Relaxed structures from a DFT study of As on O's site in Ga2O3 (R-3c)

They can include metastable forms and reference structures, such as a clean host or a free molecule. Learned potentials proposed many of the starting structures, and made any amorphous part.

A periodic cell (AsGa76O113, charge +3), relaxed in r2SCAN:
190
Lattice="7.4783 10.0743 4.4812 12.4638 -1.4392 -4.4812 -4.9855 11.5135 -4.4812" pbc="T T T"
O 8.279 8.4 -7.987
O 8.538 11.659 -8.005
Ga 7.547 10.095 -7.865
O 5.703 10.194 -7.926
Ga 10.089 11.695 -6.61
Ga 7.463 7.125 -6.495
Ga 4.97 11.503 -6.465
O 9.205 4.463 -5.609
O 6.494 5.74 -5.604
O 11.457 5.777 -5.603
O 4.241 7.075 -5.599
O 9.181 7.128 -5.61
O 1.747 8.771 -5.608
O 11.65 8.773 -5.587
O 4.035 10.067 -5.606
As 7.805 10.055 -5.582
O 1.744 11.381 -5.613
O 11.671 11.401 -5.61
O 9.176 13.008 -5.613
O 4.238 13.062 -5.596
O 6.499 14.379 -5.595
O 11.462 14.382 -5.624
O 9.206 15.678 -5.613
O 6.693 8.63 -5.548
O 6.634 11.432 -5.462
Ga 7.469 4.305 -4.776
Ga 12.465 4.356 -4.792
Ga 0.019 8.624 -4.789
Ga 2.497 12.943 -4.779
Ga 12.463 12.961 -4.771
Ga 9.957 17.258 -4.784
Ga 4.967 8.637 -4.721
Ga 7.466 12.985 -4.699
Ga 10.007 8.529 -4.624
Ga 12.431 1.544 -4.245
Ga 9.969 5.702 -4.19
Ga 4.987 5.764 -4.193
Ga -2.421 10.046 -4.234
Ga 2.471 10.078 -4.203
Ga 12.444 10.073 -4.186
Ga 4.98 14.384 -4.183
Ga 9.983 14.405 -4.2
Ga 12.423 18.661 -4.216
O 8.456 -0.01 -3.372
O 10.739 1.29 -3.361
O 8.233 2.988 -3.361
O 13.225 3.041 -3.377
O 5.977 4.327 -3.361
O 10.953 4.286 -3.367
O 3.246 5.65 -3.369
O 8.244 5.589 -3.364
O 13.216 5.627 -3.372
O 0.748 7.338 -3.369
O -1.505 8.622 -3.369
O 13.416 8.635 -3.359
O 3.46 8.657 -3.354
O 10.678 9.935 -3.389
O 0.73 9.957 -3.367
O 3.213 11.642 -3.363
O 13.192 11.639 -3.359
O 0.955 12.957 -3.365
O 10.961 12.977 -3.373
O 3.241 14.244 -3.358
O 8.254 14.265 -3.36
O 13.222 14.259 -3.368
O -1.714 14.358 -3.435
O 5.752 15.949 -3.359
O 15.723 15.934 -3.373
O 10.736 15.967 -3.376
O 8.47 17.268 -3.373
O 13.451 17.258 -3.383
O 10.717 18.577 -3.37
O 5.715 7.322 -3.322
O 10.72 7.268 -3.319
O 5.707 9.963 -3.298
O -1.796 11.653 -3.306
O 8.274 11.685 -3.275
O 5.968 12.979 -3.31
O 8.474 8.524 -3.245
Ga 7.498 10.057 -2.785
Ga 4.992 2.896 -2.553
Ga 14.954 2.956 -2.565
Ga -2.486 7.185 -2.553
Ga 9.968 2.854 -2.527
Ga 7.44 7.082 -2.521
Ga 2.473 7.214 -2.545
Ga 12.482 7.176 -2.527
Ga -0.012 11.517 -2.534
Ga 14.934 11.512 -2.532
Ga 4.923 11.564 -2.542
Ga 10.041 11.552 -2.533
Ga 2.498 15.815 -2.533
Ga 7.494 15.845 -2.541
Ga 12.46 15.827 -2.539
Ga 9.966 20.144 -2.545
Ga 5.001 0.004 -1.966
Ga 12.442 4.307 -1.955
Ga 2.509 4.368 -1.975
Ga -0.018 8.654 -1.957
Ga 17.432 12.96 -1.962
Ga 4.998 17.243 -1.952
Ga 0.001 17.261 -1.961
Ga 9.989 17.273 -1.952
Ga 7.489 4.283 -1.944
Ga 4.926 8.647 -1.91
Ga 9.977 8.555 -1.852
Ga 14.94 8.635 -1.949
Ga 2.464 12.953 -1.946
Ga 7.503 13.003 -1.895
Ga 12.473 12.969 -1.944
O 1.505 2.937 -1.205
O 6.74 8.62 -1.203
O 9.092 10.157 -1.215
O 6.577 11.441 -1.198
O 4.257 18.826 -1.177
O 4.237 1.567 -1.138
O 6.499 2.867 -1.124
O -0.766 4.21 -1.144
O 4.243 4.205 -1.14
O 9.217 4.164 -1.117
O 1.731 5.913 -1.134
O 6.725 5.886 -1.114
O 11.712 5.875 -1.124
O 16.69 5.878 -1.137
O 8.972 7.148 -1.06
O 3.989 7.208 -1.113
O 13.97 7.189 -1.124
O 1.715 8.525 -1.131
O 11.709 8.504 -1.118
O 16.678 8.493 -1.149
O 4.206 10.232 -1.095
O 14.194 10.203 -1.116
O 1.472 11.52 -1.12
O 11.463 11.497 -1.134
O 16.464 11.521 -1.131
O 4.229 12.814 -1.119
O 9.24 12.825 -1.089
O 14.193 12.814 -1.12
O 1.729 14.515 -1.119
O 6.725 14.536 -1.111
O 11.711 14.527 -1.126
O 4.002 15.818 -1.116
O 8.996 15.842 -1.14
O 1.73 17.123 -1.137
O 6.732 17.141 -1.129
O 6.502 20.164 -1.125
Ga 2.496 1.511 -0.438
Ga 2.515 18.665 -0.369
Ga 9.99 5.718 -0.28
Ga 4.977 5.769 -0.303
Ga 2.459 10.084 -0.289
Ga 12.467 10.07 -0.295
Ga 17.411 10.075 -0.339
Ga 4.986 14.393 -0.298
Ga 9.979 14.423 -0.301
Ga 7.466 10.074 -0.113
Ga 5.026 2.906 0.269
Ga 7.508 7.149 0.318
Ga 2.48 7.217 0.28
Ga 12.472 7.184 0.297
Ga 4.931 11.512 0.298
Ga 14.947 11.507 0.296
Ga 9.99 11.563 0.303
Ga 2.495 15.805 0.296
Ga 7.479 15.845 0.286
O 5.753 4.47 1.112
O 8.471 5.724 1.133
O 3.488 5.796 1.109
O 5.759 7.101 1.094
O 10.744 7.055 1.106
O 8.226 8.748 1.138
O 3.23 8.775 1.11
O 13.207 8.767 1.119
O 5.945 10.095 1.139
O 10.91 10.074 1.094
O 3.213 11.389 1.122
O 8.254 11.388 1.134
O 13.201 11.383 1.111
O 5.755 13.054 1.094
O 10.747 13.106 1.113
O 3.476 14.372 1.12
O 8.462 14.415 1.089
O 5.742 15.69 1.117
Ga 4.956 8.633 1.936
Ga 9.986 8.606 1.923
Ga 7.488 12.988 1.912
Ga 7.467 10.076 2.53
O 6.51 8.643 3.372
O 9.188 9.96 3.386
O 6.726 11.627 3.382

A periodic cell (AsGa32O47, charge +3), relaxed in r2SCAN:
80
Lattice="-4.9855 -8.6352 0 -9.971 0 0 -4.9855 -2.8784 -8.9624" pbc="T T T"
Ga -14.933 -8.621 -8.688
Ga -9.974 -8.633 -8.631
Ga -12.46 -4.319 -8.61
Ga -7.509 -4.337 -8.581
O -13.959 -10.067 -7.876
O -16.691 -8.635 -7.921
O -14.207 -7.061 -7.861
O -9.23 -7.041 -7.85
O -8.966 -10.082 -7.796
O -11.689 -8.798 -7.802
O -11.497 -5.756 -7.799
O -6.472 -5.725 -7.818
O -9.236 -4.451 -7.822
O -6.775 -2.751 -7.831
O -11.687 -2.711 -7.832
O -14.15 -4.398 -7.704
Ga -5.069 -2.859 -7.116
Ga -12.469 -7.24 -7.022
Ga -7.51 -7.097 -7.005
Ga -9.938 -2.861 -7.042
Ga -17.275 -9.805 -6.611
Ga -12.445 -10.106 -6.403
Ga -14.977 -5.79 -6.427
Ga -9.996 -5.758 -6.425
O -15.527 -10.142 -5.69
O -10.615 -10.316 -5.582
O -13.159 -8.579 -5.553
O -8.247 -8.396 -5.646
O -15.94 -7.209 -5.584
O -10.962 -7.204 -5.569
O -13.288 -6.087 -5.608
O -8.26 -5.884 -5.602
O -5.707 -4.205 -5.56
O -8.415 -2.931 -5.607
O -10.749 -4.2 -5.547
Ga -9.956 -8.641 -4.84
Ga -12.443 -4.749 -4.764
Ga -7.512 -4.394 -4.759
As -12.782 -2.462 -4.826
Ga -14.917 -8.614 -4.75
Ga -7.472 -7.226 -4.176
Ga -9.838 -2.867 -4.228
Ga -12.433 -7.381 -4.134
Ga -5.189 -3.122 -4.05
O -3.963 -1.64 -3.632
O -9.008 -4.346 -3.357
O -11.645 -2.776 -3.432
O -11.372 -8.768 -3.342
O -6.501 -8.65 -3.339
O -14.172 -7.382 -3.317
O -9.221 -7.432 -3.334
O -11.741 -5.714 -3.312
O -6.745 -5.654 -3.346
O -4.04 -4.431 -3.252
O -6.825 -3.051 -3.295
O -9.188 -1.324 -3.324
Ga -9.963 -5.775 -2.553
Ga -5.043 -5.845 -2.47
Ga -7.489 -1.467 -2.458
Ga -2.418 -1.344 -2.302
Ga -14.922 -8.653 -1.933
Ga -7.505 -4.337 -1.893
Ga -10.03 -8.56 -1.845
Ga -12.539 -4.387 -1.847
O -10.757 -4.413 -1.193
O -13.197 -8.799 -1.091
O -8.287 -8.78 -1.107
O -5.755 -7.111 -1.085
O -10.767 -7.022 -1.11
O -13.493 -5.811 -1.066
O -8.488 -5.777 -1.125
O -5.774 -4.471 -1.081
O -8.235 -2.75 -1.06
O -3.232 -2.75 -1.11
O -5.923 -1.455 -1.13
O -10.923 -1.407 -1.03
Ga -12.489 -7.225 -0.32
Ga -7.491 -7.189 -0.278
Ga -9.975 -2.907 -0.296
Ga -5 -2.903 -0.276

A periodic cell (AsGa76O113, charge +5), relaxed in r2SCAN:
190
Lattice="7.4783 10.0743 4.4812 12.4638 -1.4392 -4.4812 -4.9855 11.5135 -4.4812" pbc="T T T"
Ga 7.449 10.1 -8.542
O 5.698 10.171 -7.858
O 8.437 11.552 -7.807
O 8.316 8.662 -7.673
Ga 10.103 11.693 -6.576
Ga 7.485 7.139 -6.476
Ga 4.943 11.493 -6.481
As 7.806 10.039 -5.688
O 9.205 4.458 -5.611
O 6.501 5.763 -5.607
O 11.465 5.761 -5.586
O 4.247 7.089 -5.609
O 9.194 7.109 -5.59
O 6.688 8.731 -5.616
O 1.728 8.775 -5.598
O 11.676 8.764 -5.599
O 4.015 10.077 -5.6
O 1.732 11.387 -5.605
O 6.708 11.37 -5.592
O 11.686 11.394 -5.601
O 9.203 13.034 -5.608
O 4.246 13.053 -5.595
O 6.506 14.362 -5.595
O 11.475 14.388 -5.624
O 9.217 15.687 -5.597
Ga 7.462 4.309 -4.777
Ga 12.471 4.333 -4.778
Ga -0.002 8.636 -4.781
Ga 2.496 12.953 -4.78
Ga 12.475 12.965 -4.77
Ga 9.961 17.264 -4.775
Ga 4.934 8.653 -4.716
Ga 7.496 12.98 -4.722
Ga 10.094 8.46 -4.622
Ga 12.447 1.528 -4.154
Ga 9.974 5.669 -4.173
Ga 4.982 5.769 -4.192
Ga 2.457 10.086 -4.192
Ga 12.468 10.078 -4.183
Ga 4.992 14.382 -4.183
Ga 9.996 14.411 -4.187
Ga 12.392 18.667 -4.158
Ga -2.436 10.065 -4.137
O 8.434 -0.015 -3.376
O 10.718 1.28 -3.358
O 8.228 2.994 -3.362
O 13.239 3.035 -3.354
O 5.974 4.336 -3.362
O 10.96 4.267 -3.358
O 3.25 5.647 -3.367
O 8.243 5.596 -3.365
O 13.217 5.614 -3.358
O 0.745 7.337 -3.36
O 5.732 7.349 -3.366
O 8.445 8.6 -3.389
O 13.414 8.629 -3.355
O 10.695 9.912 -3.406
O 0.724 9.955 -3.365
O 3.208 11.649 -3.357
O 8.313 11.581 -3.434
O 13.2 11.647 -3.357
O 5.999 12.939 -3.356
O 0.964 12.973 -3.362
O 10.972 12.976 -3.37
O 3.258 14.246 -3.354
O -1.737 14.346 -3.431
O 13.236 14.271 -3.366
O 5.749 15.944 -3.352
O 10.745 15.977 -3.375
O 15.734 15.991 -3.379
O 8.466 17.264 -3.36
O 13.485 17.278 -3.378
O 10.691 18.581 -3.355
O 10.721 7.245 -3.291
O -1.51 8.623 -3.346
O 3.45 8.657 -3.348
O 5.696 9.979 -3.343
O -1.763 11.692 -3.316
O 8.258 14.246 -3.349
Ga 7.46 10.07 -2.723
Ga 4.993 2.901 -2.553
Ga 7.459 7.115 -2.564
Ga 10.042 11.54 -2.567
Ga 4.916 11.562 -2.556
Ga 9.955 2.849 -2.522
Ga 14.968 2.965 -2.544
Ga -2.471 7.175 -2.53
Ga 2.472 7.198 -2.545
Ga 12.498 7.165 -2.508
Ga 0.013 11.525 -2.535
Ga 14.934 11.517 -2.528
Ga 2.501 15.812 -2.538
Ga 7.485 15.848 -2.537
Ga 12.467 15.831 -2.536
Ga 9.937 20.147 -2.526
Ga 4.989 0.013 -1.95
Ga 2.509 4.348 -1.956
Ga 0 8.636 -1.953
Ga 0.006 17.264 -1.964
Ga 7.486 4.301 -1.945
Ga 12.447 4.306 -1.934
Ga 4.909 8.649 -1.928
Ga 9.999 8.566 -1.87
Ga 14.931 8.642 -1.945
Ga 2.477 12.96 -1.944
Ga 7.505 13.027 -1.917
Ga 12.47 12.965 -1.944
Ga 17.435 12.95 -1.945
Ga 4.989 17.256 -1.935
Ga 9.976 17.274 -1.937
O 6.752 8.65 -1.262
O 9.087 10.15 -1.255
O 6.629 11.424 -1.269
O 16.696 8.479 -1.15
O 4.235 1.576 -1.136
O 1.483 2.9 -1.139
O 6.501 2.878 -1.125
O -0.763 4.158 -1.118
O 4.239 4.2 -1.132
O 9.215 4.169 -1.116
O 1.734 5.894 -1.123
O 6.721 5.92 -1.123
O 11.712 5.876 -1.106
O 16.731 5.902 -1.121
O 4 7.208 -1.114
O 8.965 7.171 -1.097
O 13.977 7.194 -1.113
O 1.726 8.512 -1.127
O 11.709 8.502 -1.102
O 4.221 10.237 -1.091
O 14.194 10.205 -1.111
O 1.487 11.522 -1.118
O 11.452 11.484 -1.136
O 16.463 11.515 -1.131
O 4.259 12.815 -1.118
O 9.233 12.808 -1.121
O 14.192 12.818 -1.12
O 1.741 14.52 -1.118
O 6.72 14.532 -1.105
O 11.714 14.529 -1.126
O 4 15.836 -1.102
O 8.988 15.835 -1.131
O 1.727 17.119 -1.141
O 6.717 17.149 -1.114
O 4.231 18.873 -1.095
O 6.456 20.188 -1.099
Ga 2.528 1.514 -0.368
Ga 9.986 5.719 -0.282
Ga 4.976 5.77 -0.309
Ga 2.458 10.077 -0.291
Ga 12.469 10.066 -0.288
Ga 17.367 10.073 -0.313
Ga 4.988 14.404 -0.288
Ga 9.982 14.418 -0.303
Ga 2.494 18.619 -0.342
Ga 7.478 10.078 -0.158
Ga 5.029 2.911 0.27
Ga 7.508 7.138 0.301
Ga 2.473 7.209 0.279
Ga 12.469 7.18 0.312
Ga 4.911 11.521 0.306
Ga 14.928 11.518 0.301
Ga 10.006 11.567 0.292
Ga 2.504 15.805 0.3
Ga 7.483 15.849 0.292
O 5.756 4.483 1.103
O 8.476 5.742 1.143
O 3.501 5.806 1.118
O 10.728 7.047 1.13
O 5.784 7.14 1.123
O 3.213 8.775 1.108
O 8.248 8.752 1.118
O 13.182 8.77 1.136
O 5.948 10.075 1.116
O 10.874 10.079 1.123
O 3.213 11.386 1.129
O 8.243 11.405 1.114
O 13.185 11.383 1.11
O 5.776 13.02 1.121
O 10.732 13.107 1.12
O 3.488 14.375 1.122
O 8.475 14.414 1.105
O 5.751 15.677 1.134
Ga 4.906 8.634 1.926
Ga 7.505 13.02 1.934
Ga 10.005 8.59 1.952
Ga 7.48 10.077 2.367
O 6.65 8.736 3.521
O 9.078 10.009 3.501
O 6.748 11.498 3.495

A periodic cell (AsGa32O47, charge +4, atomic moments summing to 0.7 μB), relaxed in r2SCAN:
80
Lattice="-4.9855 -8.6352 0 -9.971 0 0 -4.9855 -2.8784 -8.9624" pbc="T T T"
Ga -14.902 -8.625 -8.632
Ga -9.92 -8.546 -8.624
Ga -12.389 -4.367 -8.633
Ga -7.506 -4.295 -8.613
Ga -4.932 -2.845 -8.438
O -16.658 -8.709 -7.857
O -11.66 -8.739 -7.874
O -6.486 -5.736 -7.902
O -14.149 -4.448 -7.868
O -6.696 -2.736 -7.861
O -13.94 -10.074 -7.813
O -8.938 -10.011 -7.847
O -14.16 -7.043 -7.83
O -9.175 -7.038 -7.761
O -11.446 -5.757 -7.761
O -9.19 -4.432 -7.765
O -11.713 -2.752 -7.803
Ga -12.429 -7.212 -6.986
Ga -7.424 -7.136 -6.991
Ga -9.955 -2.861 -6.977
Ga -12.434 -10.1 -6.451
Ga -17.369 -9.951 -6.546
Ga -14.914 -5.752 -6.48
Ga -9.934 -5.758 -6.281
O -15.724 -10.215 -5.613
O -10.729 -10.122 -5.564
O -8.221 -8.551 -5.573
O -13.166 -8.508 -5.611
O -15.911 -7.167 -5.623
O -13.208 -5.829 -5.586
O -5.773 -4.222 -5.646
O -8.418 -2.877 -5.575
O -10.933 -7.203 -5.536
O -8.178 -5.881 -5.547
O -10.726 -4.182 -5.543
As -4.661 -2.875 -5.459
Ga -14.931 -8.629 -4.891
Ga -9.927 -8.598 -4.68
Ga -7.452 -4.295 -4.697
Ga -12.34 -4.473 -4.596
Ga -12.418 -7.266 -4.163
Ga -7.433 -7.17 -4.171
Ga -9.949 -2.887 -4.174
O -6.458 -8.634 -3.404
O -14.164 -7.345 -3.396
O -11.711 -3.003 -3.357
O -9.18 -1.318 -3.395
O -11.464 -8.654 -3.265
O -9.162 -7.33 -3.325
O -11.666 -5.7 -3.284
O -6.666 -5.64 -3.288
O -3.925 -4.406 -3.284
O -8.954 -4.311 -3.335
O -6.698 -3.012 -3.283
O -4.17 -1.27 -3.269
Ga -4.913 -2.909 -2.739
Ga -9.909 -5.763 -2.515
Ga -4.936 -5.848 -2.509
Ga -7.498 -1.45 -2.52
Ga -2.407 -1.388 -2.51
Ga -14.924 -8.655 -2.159
Ga -9.922 -8.595 -1.877
Ga -7.478 -4.33 -1.896
Ga -12.404 -4.364 -1.847
O -5.661 -4.345 -1.174
O -3.354 -2.779 -1.206
O -8.183 -8.787 -1.078
O -10.674 -7.063 -1.068
O -13.444 -5.764 -1.081
O -8.435 -5.755 -1.094
O -10.677 -4.456 -1.118
O -8.188 -2.728 -1.1
O -5.889 -1.493 -1.128
O -10.869 -1.381 -1.069
O -13.312 -8.741 -1.003
O -5.663 -7.185 -1.022
Ga -12.397 -7.166 -0.327
Ga -7.48 -7.177 -0.286
Ga -9.93 -2.916 -0.314
Ga -4.96 -2.86 -0.049

A periodic cell (AsGa76O113, charge +4, atomic moments summing to 0.7 μB), relaxed in r2SCAN:
190
Lattice="7.4783 10.0743 4.4812 12.4638 -1.4392 -4.4812 -4.9855 11.5135 -4.4812" pbc="T T T"
Ga 7.476 10.087 -8.412
O 8.281 8.492 -7.867
O 5.693 10.172 -7.873
O 8.466 11.592 -7.883
Ga 10.051 11.655 -6.572
Ga 7.469 7.155 -6.491
Ga 4.954 11.498 -6.477
O 6.655 8.72 -5.666
O 9.202 4.453 -5.604
O 6.498 5.761 -5.605
O 11.458 5.761 -5.597
O 4.235 7.08 -5.605
O 9.184 7.119 -5.604
O 1.728 8.775 -5.605
O 11.673 8.756 -5.603
O 4.013 10.078 -5.6
O 1.726 11.386 -5.606
O 11.665 11.391 -5.604
O 6.682 11.454 -5.596
O 9.189 13.024 -5.591
O 4.231 13.058 -5.597
O 6.491 14.383 -5.598
O 11.468 14.387 -5.616
O 9.21 15.684 -5.605
As 7.775 10.073 -5.49
Ga 7.457 4.309 -4.775
Ga 12.466 4.339 -4.786
Ga 0.002 8.63 -4.79
Ga 2.49 12.948 -4.776
Ga 12.46 12.959 -4.772
Ga 9.953 17.259 -4.779
Ga 4.948 8.645 -4.732
Ga 7.468 13.006 -4.712
Ga 10.082 8.46 -4.629
Ga 12.428 1.532 -4.18
Ga 9.966 5.671 -4.177
Ga 4.983 5.767 -4.195
Ga -2.431 10.045 -4.175
Ga 2.463 10.084 -4.194
Ga 12.453 10.079 -4.189
Ga 4.973 14.384 -4.183
Ga 9.984 14.404 -4.185
Ga 12.397 18.655 -4.173
O 8.434 -0.016 -3.374
O 10.706 1.29 -3.367
O 8.218 2.988 -3.356
O 13.233 3.033 -3.361
O 5.968 4.333 -3.355
O 10.954 4.27 -3.364
O 3.25 5.647 -3.364
O 8.239 5.585 -3.359
O 13.214 5.617 -3.369
O 0.748 7.336 -3.368
O 5.728 7.342 -3.363
O -1.507 8.612 -3.361
O 13.409 8.632 -3.36
O 3.454 8.655 -3.353
O 10.671 9.923 -3.427
O 0.723 9.955 -3.372
O 3.207 11.648 -3.356
O 13.191 11.64 -3.355
O 0.954 12.966 -3.358
O 10.964 12.972 -3.362
O 3.241 14.246 -3.352
O -1.741 14.331 -3.412
O 13.225 14.26 -3.363
O 5.744 15.944 -3.353
O 10.736 15.971 -3.375
O 15.727 15.956 -3.372
O 8.462 17.265 -3.367
O 13.455 17.255 -3.383
O 10.692 18.579 -3.361
O 10.728 7.239 -3.304
O 8.483 8.523 -3.306
O 5.692 9.976 -3.328
O -1.785 11.66 -3.309
O 8.283 11.678 -3.312
O 5.975 12.962 -3.344
O 8.251 14.267 -3.348
Ga 7.489 10.049 -2.807
Ga 4.988 2.9 -2.538
Ga 9.95 2.85 -2.522
Ga 14.962 2.95 -2.542
Ga 7.44 7.089 -2.535
Ga -2.485 7.175 -2.538
Ga 2.473 7.204 -2.545
Ga 12.493 7.166 -2.516
Ga -0.006 11.52 -2.537
Ga 10.04 11.539 -2.54
Ga 14.931 11.513 -2.528
Ga 4.921 11.568 -2.546
Ga 2.494 15.814 -2.526
Ga 7.483 15.847 -2.536
Ga 12.461 15.826 -2.537
Ga 9.941 20.147 -2.531
Ga 4.984 0.014 -1.95
Ga 2.508 4.352 -1.958
Ga -0.004 8.634 -1.962
Ga 7.478 4.288 -1.939
Ga 12.444 4.307 -1.948
Ga 9.976 8.546 -1.862
Ga 14.931 8.642 -1.949
Ga 4.914 8.651 -1.923
Ga 17.428 12.945 -1.948
Ga 2.467 12.957 -1.942
Ga 7.509 13.006 -1.905
Ga 12.467 12.965 -1.943
Ga 4.986 17.244 -1.943
Ga 0.007 17.264 -1.949
Ga 9.974 17.272 -1.945
O 6.743 8.636 -1.254
O 9.079 10.148 -1.26
O 1.485 2.913 -1.171
O 16.681 8.485 -1.153
O 6.58 11.44 -1.227
O 4.244 18.847 -1.15
O 4.22 1.571 -1.127
O 6.488 2.874 -1.116
O -0.767 4.17 -1.127
O 4.234 4.201 -1.121
O 9.206 4.167 -1.113
O 1.731 5.9 -1.127
O 6.716 5.903 -1.112
O 11.71 5.874 -1.116
O 16.709 5.895 -1.125
O 3.997 7.207 -1.114
O 8.965 7.152 -1.063
O 13.968 7.193 -1.12
O 1.722 8.514 -1.133
O 11.698 8.504 -1.114
O 4.207 10.231 -1.091
O 14.184 10.202 -1.112
O 1.476 11.52 -1.12
O 11.449 11.486 -1.13
O 16.454 11.51 -1.13
O 4.239 12.815 -1.115
O 9.236 12.82 -1.082
O 14.185 12.815 -1.115
O 1.73 14.517 -1.112
O 6.72 14.527 -1.104
O 11.71 14.527 -1.123
O 3.999 15.823 -1.105
O 8.988 15.839 -1.132
O 1.734 17.132 -1.13
O 6.719 17.143 -1.123
O 6.462 20.179 -1.113
Ga 2.5 1.517 -0.374
Ga 9.988 5.713 -0.279
Ga 4.972 5.77 -0.293
Ga 2.453 10.077 -0.29
Ga 12.459 10.063 -0.287
Ga 17.375 10.067 -0.318
Ga 4.984 14.397 -0.288
Ga 9.98 14.426 -0.296
Ga 2.516 18.656 -0.33
Ga 7.464 10.077 -0.171
Ga 5.014 2.909 0.285
Ga 7.508 7.137 0.321
Ga 2.476 7.207 0.28
Ga 12.468 7.18 0.302
Ga 4.918 11.516 0.301
Ga 14.926 11.512 0.302
Ga 9.996 11.575 0.315
Ga 2.496 15.807 0.302
Ga 7.475 15.845 0.288
O 5.748 4.477 1.118
O 8.47 5.728 1.145
O 3.493 5.798 1.121
O 10.737 7.044 1.114
O 5.772 7.128 1.119
O 3.214 8.772 1.108
O 8.236 8.756 1.118
O 13.181 8.77 1.13
O 5.943 10.076 1.119
O 10.872 10.076 1.118
O 3.209 11.386 1.127
O 8.235 11.399 1.118
O 13.181 11.382 1.117
O 5.765 13.026 1.125
O 10.739 13.11 1.129
O 3.479 14.372 1.124
O 8.469 14.422 1.102
O 5.743 15.675 1.13
Ga 4.919 8.636 1.937
Ga 9.993 8.58 1.931
Ga 7.503 13.015 1.922
Ga 7.467 10.078 2.401
O 6.587 8.717 3.475
O 9.082 9.996 3.488
O 6.744 11.515 3.491

A periodic cell (AsGa32O47, charge +5), relaxed in HSE06:
80
Lattice="-4.9855 -8.6352 0 -9.971 0 0 -4.9855 -2.8784 -8.9624" pbc="T T T"
Ga -14.921 -8.616 -8.685
Ga -7.541 -4.289 -8.67
Ga -5.009 -2.816 -8.674
Ga -9.928 -8.548 -8.648
Ga -12.455 -4.323 -8.597
O -13.967 -10.062 -7.876
O -8.986 -10.047 -7.871
O -16.687 -8.671 -7.934
O -11.673 -8.732 -7.926
O -14.182 -6.99 -7.883
O -6.477 -5.703 -7.932
O -11.711 -2.716 -7.853
O -6.732 -2.73 -7.925
O -9.204 -7.026 -7.802
O -11.486 -5.724 -7.786
O -9.21 -4.426 -7.798
O -14.161 -4.166 -7.619
Ga -12.436 -7.211 -7.036
Ga -7.456 -7.102 -7.037
Ga -9.962 -2.856 -7.023
Ga -17.33 -9.888 -6.619
Ga -12.456 -10.108 -6.52
Ga -14.933 -5.797 -6.495
Ga -9.959 -5.758 -6.285
As -4.638 -2.965 -5.817
O -10.703 -10.252 -5.664
O -15.729 -10.205 -5.668
O -13.179 -8.515 -5.679
O -15.94 -7.186 -5.672
O -8.24 -8.55 -5.637
O -10.939 -7.231 -5.582
O -8.195 -5.869 -5.58
O -13.222 -5.842 -5.612
O -10.754 -4.18 -5.569
O -5.759 -4.245 -5.614
O -8.435 -2.875 -5.618
Ga -14.933 -8.632 -4.965
Ga -9.937 -8.661 -4.75
Ga -7.487 -4.278 -4.709
Ga -12.361 -4.475 -4.621
Ga -12.427 -7.27 -4.218
Ga -7.466 -7.168 -4.21
Ga -9.972 -2.883 -4.214
O -6.496 -8.646 -3.456
O -14.187 -7.326 -3.457
O -9.195 -7.352 -3.377
O -8.99 -4.302 -3.351
O -3.988 -4.319 -3.366
O -11.717 -2.994 -3.376
O -4.212 -1.355 -3.394
O -9.2 -1.312 -3.441
O -11.484 -8.68 -3.343
O -11.71 -5.697 -3.319
O -6.698 -5.638 -3.326
O -6.754 -3.007 -3.297
Ga -4.999 -2.888 -2.688
Ga -9.942 -5.775 -2.57
Ga -4.955 -5.809 -2.594
Ga -2.483 -1.389 -2.609
Ga -7.533 -1.435 -2.543
Ga -14.957 -8.636 -2.271
Ga -9.953 -8.593 -1.945
Ga -12.448 -4.343 -1.898
Ga -7.518 -4.303 -1.912
O -8.204 -8.795 -1.166
O -10.726 -4.468 -1.167
O -5.69 -4.308 -1.219
O -3.354 -2.759 -1.219
O -5.887 -1.507 -1.207
O -5.695 -7.191 -1.08
O -10.702 -7.065 -1.133
O -13.49 -5.753 -1.138
O -8.466 -5.738 -1.133
O -8.24 -2.679 -1.053
O -13.336 -8.725 -1.046
O -10.813 -1.329 -1.036
Ga -7.52 -7.175 -0.352
Ga -12.418 -7.149 -0.393
Ga -10.004 -2.952 -0.387
Ga -4.997 -2.842 -0.053
